Relaxed structures: Ti5V8

One point defect at a time was put into Ti5V8: Ti vacancy (12-fold site); V vacancy (12-fold site); O interstitial. The perfect cell has 52 atoms. Its lattice was held, and the atoms relaxed.

Ti5V8 (R-3m), relaxed in r2SCAN:
{"group": "R-3m", "cell": {"a": 4.85, "c": 28.405}, "sites": [["Ti", "3a", 0, 0, 0], ["Ti", "6c", 0, 0, 0.1662], ["Ti", "6c", 0, 0, 0.3526], ["V", "6c", 0, 0, 0.46], ["V", "18h", 0.0037, 0.5019, 0.412]]}

Ti5V8 (R-3m), relaxed in PBEsol:
{"group": "R-3m", "cell": {"a": 4.814, "c": 28.084}, "sites": [["Ti", "3a", 0, 0, 0], ["Ti", "6c", 0, 0, 0.1662], ["Ti", "6c", 0, 0, 0.3526], ["V", "6c", 0, 0, 0.4595], ["V", "18h", 0.004, 0.502, 0.4119]]}

A neutral Ti vacancy (12-fold site) in Ti5V8 (R-3m), 52-atom cell, relaxed in r2SCAN:
{"group": "R-3m", "cell": {"a": 9.701, "c": 28.405}, "sites": [["Ti", "6c", 0, 0, 0.161], ["Ti", "6c", 0, 0, 0.3543], ["Ti", "9e", 0, 0.5, 0], ["Ti", "18h", 0.0019, 0.501, 0.8324], ["Ti", "18h", 0.0104, 0.5052, 0.3524], ["V", "6c", 0, 0, 0.4625], ["V", "18h", 0.0073, 0.5037, 0.5421], ["V", "18h", 0.0822, 0.1643, 0.2542], ["V", "18h", 0.0827, 0.1654, 0.07], ["V", "36i", 0.0024, 0.2586, 0.5873]]}

A neutral Ti vacancy (12-fold site) in Ti5V8 (R-3m), 52-atom cell, relaxed in PBEsol:
{"group": "R-3m", "cell": {"a": 9.628, "c": 28.084}, "sites": [["Ti", "6c", 0, 0, 0.1604], ["Ti", "6c", 0, 0, 0.3536], ["Ti", "9e", 0, 0.5, 0], ["Ti", "18h", 0.0013, 0.5007, 0.8321], ["Ti", "18h", 0.0108, 0.5054, 0.3525], ["V", "6c", 0, 0, 0.46], ["V", "18h", 0.0054, 0.5027, 0.5418], ["V", "18h", 0.082, 0.1641, 0.2533], ["V", "18h", 0.0827, 0.1654, 0.0687], ["V", "36i", 0.0028, 0.2556, 0.5876]]}

A neutral V vacancy (12-fold site) in Ti5V8 (R-3m), 52-atom cell, relaxed in r2SCAN:
51
Lattice="-4.8503 8.401 0 -4.8503 -8.401 0 4.8503 -2.8003 9.4682" pbc="T T T"
Ti -7.081 -4.313 0.027
Ti -5.303 0.261 0.26
Ti -7.378 -1.603 0.496
Ti -4.726 2.99 0.496
Ti -4.638 -5.723 0.554
Ti -2.694 -1.245 0.643
V -5.86 -3.62 2.237
V -3.617 -3.496 2.217
V -7.911 0.467 2.163
V -1.206 0.68 2.217
V -6.785 2.417 2.163
V -2.22 2.685 2.237
V -3.66 4.913 2.227
V -1.37 -3.439 2.261
V -0.131 -1.295 2.261
V -5.262 -1.235 2.299
V -3.987 0.974 2.299
V -4.554 -5.772 3.466
V -2.638 -1.277 3.514
V -7.481 -1.652 3.6
V -4.736 3.104 3.6
Ti -2.334 -7.053 4.711
Ti -2.442 -4.28 4.711
Ti -4.851 -2.818 4.708
Ti -4.816 -0.02 4.74
Ti 0.06 0.054 4.711
Ti -2.41 1.409 4.708
Ti -2.464 4.223 4.744
Ti -0.1 -2.743 4.767
V -0.031 2.818 5.849
V -0.042 -5.671 5.89
V -2.377 -1.428 5.873
V 2.465 -1.329 5.89
V -2.424 -5.712 7.211
V -3.667 -3.566 7.172
V -4.843 -1.49 7.216
V -3.556 0.739 7.216
V -1.171 0.758 7.172
V 1.309 0.754 7.211
V -2.505 2.953 7.247
V -1.384 4.893 7.247
V -1.033 -7.804 7.253
V -1.265 -3.613 7.288
V 0.996 -3.375 7.321
V 0.072 -1.298 7.288
Ti -2.458 -1.381 8.739
Ti -0.092 2.854 8.899
Ti -0.014 -5.587 8.994
Ti 2.406 -1.395 8.994
Ti -2.374 1.431 9.466
Ti -0.001 5.541 9.466

A neutral V vacancy (12-fold site) in Ti5V8 (R-3m), 52-atom cell, relaxed in PBEsol:
51
Lattice="-4.8139 8.3379 0 -4.8139 -8.3379 0 4.8139 -2.7793 9.3615" pbc="T T T"
Ti -7.069 -4.257 0.022
Ti -7.186 4.183 0.01
Ti -4.809 8.301 0.01
Ti -5.248 0.25 0.251
Ti -7.319 -1.567 0.49
Ti -4.71 2.953 0.49
Ti -4.627 -5.667 0.554
Ti -2.648 -1.251 0.647
V -7.872 0.483 2.141
V -6.761 2.407 2.141
V -5.833 -3.556 2.195
V -3.585 -3.493 2.209
V -1.325 -3.425 2.212
V -0.104 -1.309 2.212
V -1.175 0.682 2.209
V -2.244 2.661 2.195
V -3.63 4.875 2.19
V -5.176 -1.226 2.269
V -3.933 0.927 2.269
V -4.545 -5.714 3.429
V -7.388 -1.626 3.535
V -2.582 -1.288 3.487
V -4.692 3.042 3.535
Ti -2.329 -6.993 4.663
Ti -2.412 -4.24 4.651
Ti -4.808 -2.796 4.654
Ti -0.073 -2.737 4.705
Ti -4.79 -0.014 4.695
Ti 0.059 0.04 4.651
Ti -2.389 1.393 4.654
Ti -2.426 4.18 4.681
V -0.033 -5.607 5.833
V -2.364 -1.414 5.8
V 2.432 -1.336 5.833
V -0.029 2.796 5.794
V -2.407 -5.634 7.13
V -3.642 -3.535 7.101
V -4.825 -1.453 7.136
V -3.561 0.736 7.136
V 1.269 0.733 7.13
V -1.167 0.753 7.101
V -1.067 -7.722 7.181
V -1.252 -3.553 7.201
V 1.031 -3.375 7.241
V 0.044 -1.309 7.201
V -2.48 2.903 7.164
V -1.348 4.865 7.164
Ti -2.447 -1.367 8.659
Ti -0.085 2.828 8.81
Ti -0.015 -5.529 8.898
Ti 2.374 -1.392 8.898

A neutral O interstitial in Ti5V8 (R-3m), 52-atom cell, relaxed in r2SCAN:
53
Lattice="-4.8503 8.401 0 -4.8503 -8.401 0 4.8503 -2.8003 9.4682" pbc="T T T"
Ti -0.068 -0.043 0.017
Ti -2.5 4.167 0.017
Ti -2.444 -1.506 0.507
Ti -7.217 -1.361 0.534
Ti -4.95 2.833 0.506
Ti -5.045 -5.71 0.678
V -3.606 0.706 2.088
V -3.632 -7.706 2.22
V -2.586 -5.637 2.22
V -3.754 -3.62 2.219
V -6.077 -3.492 2.224
V -1.272 -3.546 2.202
V 0.148 -1.47 2.189
V -4.761 -1.412 2.201
V -6.023 0.78 2.204
V -3.627 5.066 2.19
V -1.294 0.487 2.274
V -2.655 2.832 2.274
V -2.429 -1.558 3.543
V -4.985 2.858 3.546
V -4.972 -5.667 3.589
V -7.118 -1.309 3.584
Ti -2.296 1.469 4.599
Ti -2.426 -4.2 4.708
Ti 0.003 -2.801 4.707
Ti -4.815 -2.749 4.75
Ti 0.089 -0.012 4.715
Ti -4.748 0.055 4.674
Ti -2.393 4.276 4.719
Ti -2.358 -6.996 4.753
V 0.096 -5.583 5.85
V -2.368 -1.317 5.846
V 2.421 -1.404 5.891
V 0.196 2.912 5.864
V -3.319 0.89 6.876
V -2.291 -5.634 7.225
V 1.111 -3.521 7.179
V -3.602 -3.361 7.226
V -0.067 -1.475 7.178
V 1.206 0.734 7.225
V -1.185 4.873 7.223
V -1.134 -7.717 7.285
V -1.324 -3.557 7.256
V -4.828 -1.321 7.282
V -0.977 0.762 7.261
V -2.255 2.976 7.266
O 0.699 -8.003 8.487
Ti 0.006 -5.692 8.855
Ti 2.337 -1.451 8.888
Ti -2.506 -1.342 8.853
Ti 0.071 2.841 8.917
Ti -0.05 -2.828 9.43
Ti -2.483 1.368 9.394

A neutral O interstitial in Ti5V8 (R-3m), 52-atom cell, relaxed in PBEsol:
53
Lattice="-4.8139 8.3379 0 -4.8139 -8.3379 0 4.8139 -2.7793 9.3615" pbc="T T T"
Ti -0.06 -0.048 0.016
Ti -2.475 4.144 0.016
Ti -2.426 -1.481 0.504
Ti -7.184 -1.364 0.524
Ti -4.899 2.809 0.503
Ti -4.987 -5.661 0.693
V -3.61 0.693 2.105
V -3.601 -7.664 2.203
V -2.519 -5.581 2.196
V -3.688 -3.563 2.192
V -6.032 -3.457 2.201
V -1.244 -3.501 2.174
V 0.088 -1.453 2.181
V -4.767 -1.416 2.168
V -1.286 0.532 2.214
V -6.015 0.754 2.169
V -2.586 2.786 2.213
V -3.618 4.973 2.181
V -4.906 -5.612 3.545
V -2.42 -1.489 3.497
V -7.114 -1.328 3.532
V -4.9 2.815 3.5
Ti -2.294 1.451 4.536
Ti -4.74 0.042 4.625
Ti -2.348 -6.939 4.7
Ti -2.398 -4.161 4.658
Ti 0.014 -2.772 4.662
Ti -4.78 -2.733 4.697
Ti 0.077 -0.009 4.659
Ti -2.377 4.236 4.659
V 0.072 -5.518 5.791
V 2.438 -1.37 5.849
V -2.34 -1.343 5.79
V 0.175 2.88 5.795
V -3.322 0.862 6.784
V -1.271 -3.508 7.143
V 1.148 -3.48 7.117
V -0.033 -1.432 7.117
V 1.21 0.714 7.149
V -1.187 4.856 7.148
V -1.124 -7.649 7.196
V -2.318 -5.568 7.161
V -3.581 -3.384 7.159
V -4.784 -1.317 7.194
V -0.998 0.753 7.152
V -2.255 2.925 7.155
O 0.693 -7.957 8.399
Ti 0.012 -5.64 8.748
Ti -2.477 -1.332 8.747
Ti 2.331 -1.434 8.805
Ti 0.049 2.807 8.815
Ti -0.048 -2.804 9.329
Ti -2.455 1.362 9.284
